Relaxed structures: Hf3TaN

In Hf3TaN, every Hf atom was replaced by Ti or Zr. Each began in the structure of Hf3TaN, and the atoms and the lattice relaxed within its symmetry.

Hf3TaN (Pm-3m), relaxed in LDA (VASP):
{"group": "Pm-3m", "cell": {"a": 4.367}, "sites": [["Hf", "3c", 0, 0.5, 0.5], ["N", "1b", 0.5, 0.5, 0.5], ["Ta", "1a", 0, 0, 0]]}

Hf3TaN (Pm-3m), relaxed in MS0 (VASP):
{"group": "Pm-3m", "cell": {"a": 4.405}, "sites": [["Hf", "3c", 0, 0.5, 0.5], ["N", "1b", 0.5, 0.5, 0.5], ["Ta", "1a", 0, 0, 0]]}

Ti3TaN (Pm-3m), relaxed in MS0 (VASP):
{"group": "Pm-3m", "cell": {"a": 4.163}, "sites": [["N", "1b", 0.5, 0.5, 0.5], ["Ta", "1a", 0, 0, 0], ["Ti", "3c", 0, 0.5, 0.5]]}

Ti3TaN (Pm-3m), relaxed in LDA (SIESTA):
{"group": "Pm-3m", "cell": {"a": 4.098}, "sites": [["N", "1b", 0.5, 0.5, 0.5], ["Ta", "1a", 0, 0, 0], ["Ti", "3c", 0, 0.5, 0.5]]}

Zr3TaN (Pm-3m), relaxed in LDA (VASP):
{"group": "Pm-3m", "cell": {"a": 4.422}, "sites": [["N", "1b", 0.5, 0.5, 0.5], ["Ta", "1a", 0, 0, 0], ["Zr", "3c", 0, 0.5, 0.5]]}

Zr3TaN (Pm-3m), relaxed in MS0 (VASP):
{"group": "Pm-3m", "cell": {"a": 4.48}, "sites": [["N", "1b", 0.5, 0.5, 0.5], ["Ta", "1a", 0, 0, 0], ["Zr", "3c", 0, 0.5, 0.5]]}

Ti3TaN (Pm-3m), held on the lattice of Hf3TaN, relaxed in r2SCAN (VASP):
{"group": "Pm-3m", "cell": {"a": 4.432}, "sites": [["N", "1b", 0.5, 0.5, 0.5], ["Ta", "1a", 0, 0, 0], ["Ti", "3c", 0, 0.5, 0.5]]}

Ti3TaN (Pm-3m), held on the lattice of Hf3TaN, relaxed in PBEsol (Quantum ESPRESSO):
{"group": "Pm-3m", "cell": {"a": 4.405}, "sites": [["N", "1b", 0.5, 0.5, 0.5], ["Ta", "1a", 0, 0, 0], ["Ti", "3c", 0, 0.5, 0.5]]}

Ti3TaN (Pm-3m), held on the lattice of Hf3TaN, relaxed in MS0 (VASP):
{"group": "Pm-3m", "cell": {"a": 4.405}, "sites": [["N", "1b", 0.5, 0.5, 0.5], ["Ta", "1a", 0, 0, 0], ["Ti", "3c", 0, 0.5, 0.5]]}

Ti3TaN (Pm-3m), held on the lattice of Hf3TaN, relaxed in LDA (SIESTA):
{"group": "Pm-3m", "cell": {"a": 4.362}, "sites": [["N", "1b", 0.5, 0.5, 0.5], ["Ta", "1a", 0, 0, 0], ["Ti", "3c", 0, 0.5, 0.5]]}
